Relaxed structures: Ba2LaRuO6

Hydrostatic pressure was applied to Ba2LaRuO6. The atoms and the lattice relaxed at each pressure.

Ba2LaRuO6 (P-1), spin-polarized, not the ground state, relaxed in HSE06:
{"group": "P-1", "cell": {"a": 6.003, "b": 6.008, "c": 6.039, "alpha": 60.33, "beta": 60.56, "gamma": 60.13}, "sites": [["Ba", "2i", 0.2485, 0.2487, 0.2562], ["La", "1a", 0, 0, 0], ["O", "2i", 0.2431, 0.304, 0.6997], ["O", "2i", 0.2512, 0.7609, 0.6919], ["O", "2i", 0.3276, 0.7238, 0.2214], ["Ru", "1h", 0.5, 0.5, 0.5]]}

Ba2LaRuO6 (P-1), at 4 GPa, spin-polarized, not the ground state, relaxed in HSE06:
{"group": "P-1", "cell": {"a": 5.944, "b": 5.945, "c": 5.981, "alpha": 60.4, "beta": 60.72, "gamma": 60.16}, "sites": [["Ba", "2i", 0.2486, 0.2487, 0.256], ["La", "1a", 0, 0, 0], ["O", "2i", 0.2417, 0.3045, 0.698], ["O", "2i", 0.2483, 0.7638, 0.6898], ["O", "2i", 0.3312, 0.7231, 0.2172], ["Ru", "1h", 0.5, 0.5, 0.5]]}

Ba2LaRuO6 (P-1), at 4 GPa, spin-polarized, not the ground state, relaxed in PBEsol:
{"group": "P-1", "cell": {"a": 5.903, "b": 5.905, "c": 5.961, "alpha": 60.99, "beta": 60.56, "gamma": 60.22}, "sites": [["Ba", "2i", 0.2481, 0.2484, 0.2575], ["La", "1a", 0, 0, 0], ["O", "2i", 0.231, 0.7562, 0.3131], ["O", "2i", 0.276, 0.6631, 0.7899], ["O", "2i", 0.3064, 0.2375, 0.6939], ["Ru", "1h", 0.5, 0.5, 0.5]]}

Ba2LaRuO6 (P-1), at 4 GPa, spin-polarized, not the ground state, relaxed in r2SCAN:
{"group": "P-1", "cell": {"a": 5.962, "b": 5.964, "c": 5.998, "alpha": 60.8, "beta": 60.45, "gamma": 60.21}, "sites": [["Ba", "2i", 0.2489, 0.249, 0.2554], ["La", "1a", 0, 0, 0], ["O", "2i", 0.2351, 0.7516, 0.3102], ["O", "2i", 0.2767, 0.6696, 0.7833], ["O", "2i", 0.3042, 0.2409, 0.6994], ["Ru", "1h", 0.5, 0.5, 0.5]]}

Ba2LaRuO6 (P-1), at 4 GPa, spin-polarized, not the ground state, relaxed in r2SCAN+D3(BJ)-ATM:
{"group": "P-1", "cell": {"a": 5.948, "b": 5.953, "c": 5.991, "alpha": 60.81, "beta": 60.41, "gamma": 60.16}, "sites": [["Ba", "2i", 0.2485, 0.249, 0.2555], ["La", "1a", 0, 0, 0], ["O", "2i", 0.2359, 0.7535, 0.3092], ["O", "2i", 0.2757, 0.6686, 0.7844], ["O", "2i", 0.3033, 0.2416, 0.6972], ["Ru", "1h", 0.5, 0.5, 0.5]]}

Ba2LaRuO6 (P-1), at 8 GPa, spin-polarized, not the ground state, relaxed in HSE06:
{"group": "P-1", "cell": {"a": 5.888, "b": 5.892, "c": 5.93, "alpha": 60.88, "beta": 60.48, "gamma": 60.17}, "sites": [["Ba", "2i", 0.2487, 0.2487, 0.2558], ["La", "1a", 0, 0, 0], ["O", "2i", 0.2332, 0.7548, 0.3126], ["O", "2i", 0.2784, 0.6656, 0.7864], ["O", "2i", 0.3045, 0.2409, 0.6967], ["Ru", "1h", 0.5, 0.5, 0.5]]}

Ba2LaRuO6 (P-1), at 8 GPa, spin-polarized, not the ground state, relaxed in PBEsol:
{"group": "P-1", "cell": {"a": 5.843, "b": 5.851, "c": 5.906, "alpha": 61.22, "beta": 60.7, "gamma": 60.27}, "sites": [["Ba", "2i", 0.2484, 0.2487, 0.2569], ["La", "1a", 0, 0, 0], ["O", "2i", 0.2274, 0.7583, 0.3162], ["O", "2i", 0.2782, 0.6603, 0.7932], ["O", "2i", 0.3068, 0.2363, 0.6938], ["Ru", "1h", 0.5, 0.5, 0.5]]}

Ba2LaRuO6 (P-1), at 8 GPa, spin-polarized, not the ground state, relaxed in r2SCAN:
{"group": "P-1", "cell": {"a": 5.903, "b": 5.91, "c": 5.947, "alpha": 60.98, "beta": 60.53, "gamma": 60.22}, "sites": [["Ba", "2i", 0.2488, 0.2491, 0.2552], ["La", "1a", 0, 0, 0], ["O", "2i", 0.2324, 0.7544, 0.3122], ["O", "2i", 0.2776, 0.6663, 0.787], ["O", "2i", 0.3044, 0.2399, 0.6977], ["Ru", "1h", 0.5, 0.5, 0.5]]}

Ba2LaRuO6 (P-1), at 8 GPa, spin-polarized, not the ground state, relaxed in r2SCAN+D3(BJ)-ATM:
{"group": "P-1", "cell": {"a": 5.89, "b": 5.903, "c": 5.941, "alpha": 60.97, "beta": 60.46, "gamma": 60.14}, "sites": [["Ba", "2i", 0.2484, 0.2491, 0.2552], ["La", "1a", 0, 0, 0], ["O", "2i", 0.2335, 0.7572, 0.3109], ["O", "2i", 0.277, 0.6654, 0.788], ["O", "2i", 0.3024, 0.2417, 0.6953], ["Ru", "1h", 0.5, 0.5, 0.5]]}

Ba2LaRuO6 (P-1), at 16 GPa, spin-polarized, not the ground state, relaxed in HSE06 (doubtful: the cells may differ in a second way, such as a distortion that only some of them made, so their differences needn't come from the stated change):
{"group": "P-1", "cell": {"a": 5.795, "b": 5.796, "c": 5.851, "alpha": 119.67, "beta": 119.47, "gamma": 90.01}, "sites": [["Ba", "2i", 0.2507, 0.7496, 0.5], ["La", "1a", 0, 0, 0], ["O", "2i", 0.2205, 0.3197, 0.9938], ["O", "2i", 0.2747, 0.2771, 0.5434], ["O", "2i", 0.3248, 0.7783, 0.004], ["Ru", "1e", 0.5, 0.5, 0]]}

Ba2LaRuO6 (P-1), at 16 GPa, spin-polarized, not the ground state, relaxed in PBEsol (doubtful: the cells may differ in a second way, such as a distortion that only some of them made, so their differences needn't come from the stated change):
{"group": "P-1", "cell": {"a": 5.756, "b": 5.758, "c": 5.818, "alpha": 119.59, "beta": 119.25, "gamma": 90.01}, "sites": [["Ba", "2i", 0.251, 0.7494, 0.5], ["La", "1a", 0, 0, 0], ["O", "2i", 0.214, 0.3228, 0.992], ["O", "2i", 0.2743, 0.2787, 0.5414], ["O", "2i", 0.3301, 0.7854, 0.0068], ["Ru", "1e", 0.5, 0.5, 0]]}

Ba2LaRuO6 (P-1), at 16 GPa, spin-polarized, not the ground state, relaxed in r2SCAN (doubtful: the cells may differ in a second way, such as a distortion that only some of them made, so their differences needn't come from the stated change):
{"group": "P-1", "cell": {"a": 5.81, "b": 5.812, "c": 5.863, "alpha": 119.45, "beta": 119.58, "gamma": 90.01}, "sites": [["Ba", "2i", 0.2505, 0.7496, 0.4999], ["La", "1a", 0, 0, 0], ["O", "2i", 0.2192, 0.6739, 0.9926], ["O", "2i", 0.2783, 0.2721, 0.5425], ["O", "2i", 0.3198, 0.2205, 0.9951], ["Ru", "1e", 0.5, 0.5, 0]]}

Ba2LaRuO6 (P-1), at 16 GPa, spin-polarized, not the ground state, relaxed in r2SCAN+D3(BJ)-ATM (doubtful: the cells may differ in a second way, such as a distortion that only some of them made, so their differences needn't come from the stated change):
{"group": "P-1", "cell": {"a": 5.799, "b": 5.8, "c": 5.867, "alpha": 60.38, "beta": 60.48, "gamma": 90.0}, "sites": [["Ba", "2i", 0.2502, 0.7499, 0.5], ["La", "1a", 0, 0, 0], ["O", "2i", 0.2206, 0.3221, 0.0025], ["O", "2i", 0.2723, 0.2735, 0.4576], ["O", "2i", 0.3243, 0.7791, 0.998], ["Ru", "1e", 0.5, 0.5, 0]]}
